Orthorhombic SrCaAg from first principles

The starting structure is a calculated one from the Alexandria database (agm005618178).

The geometry is from r2SCAN (VASP, 520 eV cutoff) under symmetry constraints. Values from PBEsol (VASP) and the machine-learned potential MACE-MPA-0 follow a separate relaxation.

Computing times, on virtual CPUs of a shared Intel Xeon server
Method | k-points | One run
r2SCAN (VASP) | 9×6×9 | not given
r2SCAN (GPAW) | 9×6×9 | 9.5 min on 8 CPUs
PBEsol (VASP) | 9×6×9 | not given
MACE-MPA-0 | n/a | under 1 s on 1 CPU
One run is the wall time to compute the 6-atom cell from scratch, at fixed geometry with those k-points, plus any analysis of its bands, orbitals and charges, which differs between methods.

The density of states is a broadened average over interpolated bands, and can be 20% or more from the value at the Fermi level itself.

{"space_group": "Cmcm (No. 63)", "abc_angstrom": [3.877, 18.167, 5.834], "angles": [90, 90, 90], "sites": [["Ca", "4c", 0, 0.21, 0.25], ["Sr", "4c", 0, 0.0734, 0.75], ["Ag", "4c", 0, 0.576, 0.25]]}

Formation energy (eV/atom): r2SCAN gives −0.148, PBEsol gives −0.142, MACE-MPA-0 gives −0.185
Volume per atom (Å³): r2SCAN gives 34.25, PBEsol gives 32.54, MACE-MPA-0 gives 35.07
Bulk modulus (GPa): MACE-MPA-0 gives 20
Density of states within 0.4 eV of E_F (states/eV per atom): r2SCAN gives 0.85, PBEsol gives 0.89

It has no band gap in r2SCAN, and the states at the Fermi level are mainly Ca d, Ag p and Sr d.

At 0 K, MACE-MPA-0 finds no imaginary vibration in a supercell of 48 atoms.